Relaxed structures: Cd6S2SeTe3

Biaxial strain was applied to Cd6S2SeTe3 in the (001) plane. Positive strain is tensile. Indices refer to the conventional cell of the ordered crystal (Cm). The atoms and the rest of the lattice relaxed, so that the only stress is the imposed one.

Cd6S2SeTe3 (Cm), relaxed in r2SCAN (VASP):
{"group": "Cm", "cell": {"a": 14.684, "b": 4.441, "c": 12.436, "beta": 114.94}, "sites": [["Cd", "2a", 0.0147, 0, 0.0208], ["Cd", "2a", 0.1648, 0.5, 0.3353], ["Cd", "2a", 0.1739, 0.5, 0.8324], ["Cd", "2a", 0.3228, 0, 0.1843], ["Cd", "2a", 0.3371, 0, 0.6412], ["Cd", "2a", 0.4876, 0.5, 0.4871], ["S", "2a", 0.1661, 0, 0.2252], ["S", "2a", 0.3305, 0.5, 0.5275], ["Se", "2a", 0.4982, 0, 0.3745], ["Te", "2a", 0.0001, 0.5, 0.8734], ["Te", "2a", 0.1683, 0, 0.6934], ["Te", "2a", 0.3359, 0.5, 0.055]]}

Cd6S2SeTe3 (Cm), relaxed in MS2 (VASP):
{"group": "Cm", "cell": {"a": 14.612, "b": 4.419, "c": 12.407, "beta": 115.02}, "sites": [["Cd", "2a", 0.0146, 0, 0.0202], ["Cd", "2a", 0.1655, 0.5, 0.3357], ["Cd", "2a", 0.1726, 0.5, 0.8325], ["Cd", "2a", 0.3228, 0, 0.182], ["Cd", "2a", 0.3365, 0, 0.6424], ["Cd", "2a", 0.4888, 0.5, 0.4876], ["S", "2a", 0.1665, 0, 0.2248], ["S", "2a", 0.3311, 0.5, 0.5286], ["Se", "2a", 0.4982, 0, 0.3739], ["Te", "2a", 0.1681, 0, 0.6947], ["Te", "2a", 0.3358, 0.5, 0.0538], ["Te", "2a", 0.4995, 0, 0.8738]]}

Cd6S2SeTe3 (Cm), relaxed in AM05 (SIESTA):
{"group": "Cm", "cell": {"a": 14.661, "b": 4.43, "c": 12.471, "beta": 115.0}, "sites": [["Cd", "2a", 0.0159, 0, 0.0211], ["Cd", "2a", 0.1657, 0.5, 0.3349], ["Cd", "2a", 0.1736, 0.5, 0.8331], ["Cd", "2a", 0.323, 0, 0.1834], ["Cd", "2a", 0.336, 0, 0.6412], ["Cd", "2a", 0.4869, 0.5, 0.4875], ["S", "2a", 0.1668, 0, 0.2248], ["S", "2a", 0.3301, 0.5, 0.528], ["Se", "2a", 0.4984, 0, 0.3744], ["Te", "2a", 0.1675, 0, 0.6939], ["Te", "2a", 0.3366, 0.5, 0.0545], ["Te", "2a", 0.4995, 0, 0.8732]]}

Cd6S2SeTe3 (Cm), -2% biaxial strain in the (001) plane, relaxed in r2SCAN (VASP):
{"group": "Cm", "cell": {"a": 14.389, "b": 4.353, "c": 12.75, "beta": 114.92}, "sites": [["Cd", "2a", 0.0168, 0, 0.0206], ["Cd", "2a", 0.1658, 0.5, 0.3344], ["Cd", "2a", 0.1748, 0.5, 0.8343], ["Cd", "2a", 0.3251, 0, 0.1845], ["Cd", "2a", 0.3368, 0, 0.6417], ["Cd", "2a", 0.4883, 0.5, 0.4884], ["S", "2a", 0.1657, 0, 0.2235], ["S", "2a", 0.3288, 0.5, 0.5273], ["Se", "2a", 0.4982, 0, 0.3748], ["Te", "2a", 0.1667, 0, 0.6944], ["Te", "2a", 0.3355, 0.5, 0.0539], ["Te", "2a", 0.4976, 0, 0.8723]]}

Cd6S2SeTe3 (Cm), -2% biaxial strain in the (001) plane, relaxed in PBEsol (Quantum ESPRESSO):
{"group": "Cm", "cell": {"a": 14.263, "b": 4.312, "c": 12.654, "beta": 114.92}, "sites": [["Cd", "2a", 0.0175, 0, 0.0211], ["Cd", "2a", 0.1659, 0.5, 0.3342], ["Cd", "2a", 0.1746, 0.5, 0.8345], ["Cd", "2a", 0.3251, 0, 0.1847], ["Cd", "2a", 0.3368, 0, 0.6413], ["Cd", "2a", 0.4879, 0.5, 0.4883], ["S", "2a", 0.1658, 0, 0.2236], ["S", "2a", 0.3285, 0.5, 0.5273], ["Se", "2a", 0.4984, 0, 0.3747], ["Te", "2a", 0.1667, 0, 0.6945], ["Te", "2a", 0.3358, 0.5, 0.0537], ["Te", "2a", 0.497, 0, 0.8721]]}

Cd6S2SeTe3 (Cm), -2% biaxial strain in the (001) plane, relaxed in MS2 (VASP):
{"group": "Cm", "cell": {"a": 14.319, "b": 4.331, "c": 12.717, "beta": 114.99}, "sites": [["Cd", "2a", 0.0158, 0, 0.019], ["Cd", "2a", 0.1652, 0.5, 0.3339], ["Cd", "2a", 0.1749, 0.5, 0.8344], ["Cd", "2a", 0.3253, 0, 0.1835], ["Cd", "2a", 0.3371, 0, 0.6429], ["Cd", "2a", 0.4893, 0.5, 0.4901], ["S", "2a", 0.1653, 0, 0.2224], ["S", "2a", 0.3285, 0.5, 0.5277], ["Se", "2a", 0.498, 0, 0.3751], ["Te", "2a", 0.1672, 0, 0.6956], ["Te", "2a", 0.3355, 0.5, 0.0534], ["Te", "2a", 0.4978, 0, 0.8721]]}

Cd6S2SeTe3 (Cm), -2% biaxial strain in the (001) plane, relaxed in AM05 (SIESTA):
{"group": "Cm", "cell": {"a": 14.367, "b": 4.342, "c": 12.767, "beta": 114.91}, "sites": [["Cd", "2a", 0.0182, 0, 0.0213], ["Cd", "2a", 0.1665, 0.5, 0.3342], ["Cd", "2a", 0.1744, 0.5, 0.8348], ["Cd", "2a", 0.3251, 0, 0.1837], ["Cd", "2a", 0.3358, 0, 0.6415], ["Cd", "2a", 0.4876, 0.5, 0.4886], ["S", "2a", 0.1664, 0, 0.2235], ["S", "2a", 0.3284, 0.5, 0.5276], ["Se", "2a", 0.4983, 0, 0.3745], ["Te", "2a", 0.166, 0, 0.6947], ["Te", "2a", 0.3362, 0.5, 0.0534], ["Te", "2a", 0.4969, 0, 0.8722]]}

Cd6S2SeTe3 (Cm), -1% biaxial strain in the (001) plane, relaxed in r2SCAN (VASP):
{"group": "Cm", "cell": {"a": 14.536, "b": 4.398, "c": 12.594, "beta": 114.94}, "sites": [["Cd", "2a", 0.0157, 0, 0.0207], ["Cd", "2a", 0.1653, 0.5, 0.3348], ["Cd", "2a", 0.1744, 0.5, 0.8333], ["Cd", "2a", 0.3239, 0, 0.1843], ["Cd", "2a", 0.3369, 0, 0.6415], ["Cd", "2a", 0.4879, 0.5, 0.4877], ["S", "2a", 0.1659, 0, 0.2243], ["S", "2a", 0.3297, 0.5, 0.5275], ["Se", "2a", 0.4982, 0, 0.3746], ["Te", "2a", 0.1675, 0, 0.6939], ["Te", "2a", 0.3357, 0.5, 0.0544], ["Te", "2a", 0.4989, 0, 0.8729]]}

Cd6S2SeTe3 (Cm), -1% biaxial strain in the (001) plane, relaxed in PBEsol (Quantum ESPRESSO):
{"group": "Cm", "cell": {"a": 14.408, "b": 4.356, "c": 12.501, "beta": 114.96}, "sites": [["Cd", "2a", 0.0164, 0, 0.0211], ["Cd", "2a", 0.1654, 0.5, 0.3347], ["Cd", "2a", 0.1743, 0.5, 0.8335], ["Cd", "2a", 0.3238, 0, 0.1845], ["Cd", "2a", 0.3369, 0, 0.6411], ["Cd", "2a", 0.4874, 0.5, 0.4876], ["S", "2a", 0.166, 0, 0.2244], ["S", "2a", 0.3294, 0.5, 0.5275], ["Se", "2a", 0.4983, 0, 0.3746], ["Te", "2a", 0.1674, 0, 0.6939], ["Te", "2a", 0.3361, 0.5, 0.0543], ["Te", "2a", 0.4985, 0, 0.8727]]}

Cd6S2SeTe3 (Cm), -1% biaxial strain in the (001) plane, relaxed in MS2 (VASP):
{"group": "Cm", "cell": {"a": 14.465, "b": 4.375, "c": 12.562, "beta": 114.99}, "sites": [["Cd", "2a", 0.0148, 0, 0.0196], ["Cd", "2a", 0.1652, 0.5, 0.335], ["Cd", "2a", 0.1739, 0.5, 0.8331], ["Cd", "2a", 0.3236, 0, 0.1826], ["Cd", "2a", 0.3374, 0, 0.6428], ["Cd", "2a", 0.4894, 0.5, 0.4892], ["S", "2a", 0.1656, 0, 0.2236], ["S", "2a", 0.33, 0.5, 0.5281], ["Se", "2a", 0.4978, 0, 0.3743], ["Te", "2a", 0.168, 0, 0.695], ["Te", "2a", 0.3354, 0.5, 0.0535], ["Te", "2a", 0.4989, 0, 0.873]]}

Cd6S2SeTe3 (Cm), -1% biaxial strain in the (001) plane, relaxed in AM05 (SIESTA):
{"group": "Cm", "cell": {"a": 14.513, "b": 4.386, "c": 12.621, "beta": 114.96}, "sites": [["Cd", "2a", 0.017, 0, 0.0212], ["Cd", "2a", 0.166, 0.5, 0.3344], ["Cd", "2a", 0.1739, 0.5, 0.834], ["Cd", "2a", 0.3241, 0, 0.1835], ["Cd", "2a", 0.3359, 0, 0.6413], ["Cd", "2a", 0.4873, 0.5, 0.4882], ["S", "2a", 0.1666, 0, 0.2241], ["S", "2a", 0.3292, 0.5, 0.5277], ["Se", "2a", 0.4984, 0, 0.3746], ["Te", "2a", 0.1669, 0, 0.6944], ["Te", "2a", 0.3364, 0.5, 0.0539], ["Te", "2a", 0.4981, 0, 0.8727]]}

Cd6S2SeTe3 (Cm), +1% biaxial strain in the (001) plane, relaxed in r2SCAN (VASP):
{"group": "Cm", "cell": {"a": 14.83, "b": 4.486, "c": 12.27, "beta": 114.92}, "sites": [["Cd", "2a", 0.0127, 0, 0.5137], ["Cd", "2a", 0.1628, 0.5, 0.3591], ["Cd", "2a", 0.1782, 0.5, 0.8158], ["Cd", "2a", 0.3266, 0, 0.1687], ["Cd", "2a", 0.3355, 0, 0.6641], ["Cd", "2a", 0.4862, 0.5, 0.979], ["S", "2a", 0.1687, 0, 0.4724], ["S", "2a", 0.3337, 0.5, 0.7739], ["Se", "2a", 0.0017, 0.5, 0.6257], ["Te", "2a", 0.164, 0, 0.9445], ["Te", "2a", 0.3311, 0.5, 0.3073], ["Te", "2a", 0.4988, 0, 0.126]]}

Cd6S2SeTe3 (Cm), +1% biaxial strain in the (001) plane, relaxed in PBEsol (Quantum ESPRESSO):
{"group": "Cm", "cell": {"a": 14.699, "b": 4.444, "c": 12.188, "beta": 114.98}, "sites": [["Cd", "2a", 0.0135, 0, 0.514], ["Cd", "2a", 0.1631, 0.5, 0.3592], ["Cd", "2a", 0.1783, 0.5, 0.8158], ["Cd", "2a", 0.3265, 0, 0.1684], ["Cd", "2a", 0.3354, 0, 0.6643], ["Cd", "2a", 0.4855, 0.5, 0.9787], ["S", "2a", 0.169, 0, 0.4722], ["S", "2a", 0.3334, 0.5, 0.7738], ["Se", "2a", 0.0016, 0.5, 0.6257], ["Te", "2a", 0.1635, 0, 0.9445], ["Te", "2a", 0.3314, 0.5, 0.3073], ["Te", "2a", 0.499, 0, 0.1261]]}

Cd6S2SeTe3 (Cm), +1% biaxial strain in the (001) plane, relaxed in MS2 (VASP):
{"group": "Cm", "cell": {"a": 14.757, "b": 4.463, "c": 12.242, "beta": 115.02}, "sites": [["Cd", "2a", 0.0125, 0, 0.5138], ["Cd", "2a", 0.1626, 0.5, 0.3571], ["Cd", "2a", 0.1785, 0.5, 0.8185], ["Cd", "2a", 0.3276, 0, 0.1695], ["Cd", "2a", 0.3351, 0, 0.6632], ["Cd", "2a", 0.4859, 0.5, 0.9789], ["S", "2a", 0.1682, 0, 0.4709], ["S", "2a", 0.333, 0.5, 0.7736], ["Se", "2a", 0.0022, 0.5, 0.6265], ["Te", "2a", 0.1642, 0, 0.946], ["Te", "2a", 0.3315, 0.5, 0.3069], ["Te", "2a", 0.4986, 0, 0.1251]]}

Cd6S2SeTe3 (Cm), +1% biaxial strain in the (001) plane, relaxed in AM05 (SIESTA):
{"group": "Cm", "cell": {"a": 14.806, "b": 4.475, "c": 12.32, "beta": 115.03}, "sites": [["Cd", "2a", 0.0137, 0, 0.5133], ["Cd", "2a", 0.164, 0.5, 0.3588], ["Cd", "2a", 0.1781, 0.5, 0.8169], ["Cd", "2a", 0.3266, 0, 0.1678], ["Cd", "2a", 0.3347, 0, 0.6645], ["Cd", "2a", 0.4849, 0.5, 0.9789], ["S", "2a", 0.1692, 0, 0.4718], ["S", "2a", 0.333, 0.5, 0.7744], ["Se", "2a", 0.0016, 0.5, 0.6257], ["Te", "2a", 0.1631, 0, 0.9448], ["Te", "2a", 0.332, 0.5, 0.3068], ["Te", "2a", 0.4991, 0, 0.1262]]}

Cd6S2SeTe3 (Cm), +2% biaxial strain in the (001) plane, relaxed in r2SCAN (VASP):
{"group": "Cm", "cell": {"a": 14.977, "b": 4.531, "c": 12.101, "beta": 114.89}, "sites": [["Cd", "2a", 0.013, 0, 0.5144], ["Cd", "2a", 0.1627, 0.5, 0.3594], ["Cd", "2a", 0.1792, 0.5, 0.8158], ["Cd", "2a", 0.327, 0, 0.1697], ["Cd", "2a", 0.3358, 0, 0.6634], ["Cd", "2a", 0.487, 0.5, 0.9787], ["S", "2a", 0.1679, 0, 0.4725], ["S", "2a", 0.3335, 0.5, 0.7729], ["Se", "2a", 0.0018, 0.5, 0.6259], ["Te", "2a", 0.1639, 0, 0.9439], ["Te", "2a", 0.3305, 0.5, 0.308], ["Te", "2a", 0.4978, 0, 0.1255]]}

Cd6S2SeTe3 (Cm), +2% biaxial strain in the (001) plane, relaxed in PBEsol (Quantum ESPRESSO):
{"group": "Cm", "cell": {"a": 14.846, "b": 4.488, "c": 12.021, "beta": 114.96}, "sites": [["Cd", "2a", 0.0139, 0, 0.5147], ["Cd", "2a", 0.1629, 0.5, 0.3594], ["Cd", "2a", 0.1793, 0.5, 0.8159], ["Cd", "2a", 0.3269, 0, 0.1695], ["Cd", "2a", 0.3357, 0, 0.6636], ["Cd", "2a", 0.4863, 0.5, 0.9785], ["S", "2a", 0.1682, 0, 0.4721], ["S", "2a", 0.3332, 0.5, 0.7728], ["Se", "2a", 0.0016, 0.5, 0.6259], ["Te", "2a", 0.1633, 0, 0.944], ["Te", "2a", 0.3309, 0.5, 0.3081], ["Te", "2a", 0.4978, 0, 0.1256]]}

Cd6S2SeTe3 (Cm), +2% biaxial strain in the (001) plane, relaxed in MS2 (VASP):
{"group": "Cm", "cell": {"a": 14.904, "b": 4.508, "c": 12.068, "beta": 114.96}, "sites": [["Cd", "2a", 0.0128, 0, 0.5142], ["Cd", "2a", 0.1621, 0.5, 0.3573], ["Cd", "2a", 0.1798, 0.5, 0.818], ["Cd", "2a", 0.3271, 0, 0.1705], ["Cd", "2a", 0.336, 0, 0.6628], ["Cd", "2a", 0.4874, 0.5, 0.9791], ["S", "2a", 0.1677, 0, 0.4713], ["S", "2a", 0.3333, 0.5, 0.7729], ["Se", "2a", 0.0023, 0.5, 0.6265], ["Te", "2a", 0.164, 0, 0.945], ["Te", "2a", 0.3306, 0.5, 0.3078], ["Te", "2a", 0.497, 0, 0.1247]]}

Cd6S2SeTe3 (Cm), +2% biaxial strain in the (001) plane, relaxed in AM05 (SIESTA):
{"group": "Cm", "cell": {"a": 14.953, "b": 4.519, "c": 12.163, "beta": 115.04}, "sites": [["Cd", "2a", 0.0141, 0, 0.5141], ["Cd", "2a", 0.1638, 0.5, 0.3588], ["Cd", "2a", 0.179, 0.5, 0.8171], ["Cd", "2a", 0.3271, 0, 0.169], ["Cd", "2a", 0.3349, 0, 0.6639], ["Cd", "2a", 0.4856, 0.5, 0.9786], ["S", "2a", 0.1685, 0, 0.4715], ["S", "2a", 0.3328, 0.5, 0.7734], ["Se", "2a", 0.0016, 0.5, 0.626], ["Te", "2a", 0.1631, 0, 0.9445], ["Te", "2a", 0.3315, 0.5, 0.3076], ["Te", "2a", 0.498, 0, 0.1255]]}

Cd6S2SeTe3 (Cm), +2% biaxial strain in the (001) plane, other dimensions held, relaxed in r2SCAN (VASP):
{"group": "Cm", "cell": {"a": 14.976, "b": 4.531, "c": 12.478, "beta": 115.39}, "sites": [["Cd", "2a", 0.013, 0, 0.5136], ["Cd", "2a", 0.164, 0.5, 0.359], ["Cd", "2a", 0.1775, 0.5, 0.8162], ["Cd", "2a", 0.327, 0, 0.1685], ["Cd", "2a", 0.3354, 0, 0.6648], ["Cd", "2a", 0.4865, 0.5, 0.9797], ["S", "2a", 0.1687, 0, 0.4722], ["S", "2a", 0.3331, 0.5, 0.7748], ["Se", "2a", 0.0013, 0.5, 0.625], ["Te", "2a", 0.1638, 0, 0.9443], ["Te", "2a", 0.3312, 0.5, 0.3061], ["Te", "2a", 0.4986, 0, 0.1257]]}

Cd6S2SeTe3 (Cm), +2% biaxial strain in the (001) plane, other dimensions held, relaxed in PBEsol (Quantum ESPRESSO):
{"group": "Cm", "cell": {"a": 14.845, "b": 4.488, "c": 12.388, "beta": 115.41}, "sites": [["Cd", "2a", 0.0135, 0, 0.5138], ["Cd", "2a", 0.1641, 0.5, 0.359], ["Cd", "2a", 0.1775, 0.5, 0.8162], ["Cd", "2a", 0.327, 0, 0.1684], ["Cd", "2a", 0.3352, 0, 0.6649], ["Cd", "2a", 0.4861, 0.5, 0.9794], ["S", "2a", 0.1688, 0, 0.472], ["S", "2a", 0.3329, 0.5, 0.7749], ["Se", "2a", 0.0012, 0.5, 0.625], ["Te", "2a", 0.1635, 0, 0.9445], ["Te", "2a", 0.3315, 0.5, 0.3062], ["Te", "2a", 0.4988, 0, 0.1259]]}

Cd6S2SeTe3 (Cm), +2% biaxial strain in the (001) plane, other dimensions held, relaxed in MS2 (VASP):
{"group": "Cm", "cell": {"a": 14.903, "b": 4.508, "c": 12.45, "beta": 115.44}, "sites": [["Cd", "2a", 0.013, 0, 0.5134], ["Cd", "2a", 0.1641, 0.5, 0.3565], ["Cd", "2a", 0.1772, 0.5, 0.8183], ["Cd", "2a", 0.3274, 0, 0.169], ["Cd", "2a", 0.3349, 0, 0.6644], ["Cd", "2a", 0.4867, 0.5, 0.9803], ["S", "2a", 0.1685, 0, 0.4707], ["S", "2a", 0.3326, 0.5, 0.7752], ["Se", "2a", 0.0015, 0.5, 0.6254], ["Te", "2a", 0.1638, 0, 0.9457], ["Te", "2a", 0.3319, 0.5, 0.3058], ["Te", "2a", 0.4983, 0, 0.1252]]}

Cd6S2SeTe3 (Cm), +2% biaxial strain in the (001) plane, other dimensions held, relaxed in AM05 (SIESTA):
{"group": "Cm", "cell": {"a": 14.953, "b": 4.519, "c": 12.511, "beta": 115.42}, "sites": [["Cd", "2a", 0.0136, 0, 0.5132], ["Cd", "2a", 0.1648, 0.5, 0.3587], ["Cd", "2a", 0.1773, 0.5, 0.8172], ["Cd", "2a", 0.3272, 0, 0.1679], ["Cd", "2a", 0.3345, 0, 0.6651], ["Cd", "2a", 0.4854, 0.5, 0.9793], ["S", "2a", 0.169, 0, 0.4716], ["S", "2a", 0.3326, 0.5, 0.7753], ["Se", "2a", 0.0012, 0.5, 0.6252], ["Te", "2a", 0.1633, 0, 0.9449], ["Te", "2a", 0.332, 0.5, 0.3057], ["Te", "2a", 0.4991, 0, 0.1259]]}
